Relaxed structures: Zn2SSe

One point defect at a time was put into Zn2SSe: S vacancy; Zn interstitial; Li interstitial. The perfect cell has 32 atoms. Its lattice was held, and the atoms relaxed.

A neutral Li interstitial in Zn2SSe (P-4m2), 32-atom cell, relaxed in PBE (Quantum ESPRESSO):
{"group": "Fmm2", "cell": {"a": 15.822, "b": 15.822, "c": 11.188}, "sites": [["Li", "4a", 0, 0, 0.2403], ["S", "8c", 0, 0.1238, 0.118], ["S", "8c", 0, 0.1253, 0.6185], ["S", "16e", 0.2488, 0.1257, 0.6169], ["Se", "8d", 0.1265, 0, 0.8656], ["Se", "8d", 0.1268, 0, 0.3687], ["Se", "16e", 0.1249, 0.2489, 0.8686], ["Zn", "4a", 0, 0, 0.5046], ["Zn", "4a", 0, 0, 0.9898], ["Zn", "8b", 0.25, 0.25, 0.4988], ["Zn", "8c", 0, 0.2479, 0.4988], ["Zn", "8d", 0.2466, 0, 0.0043], ["Zn", "16e", 0.1247, 0.1253, 0.7352], ["Zn", "16e", 0.1289, 0.1284, 0.2359]]}
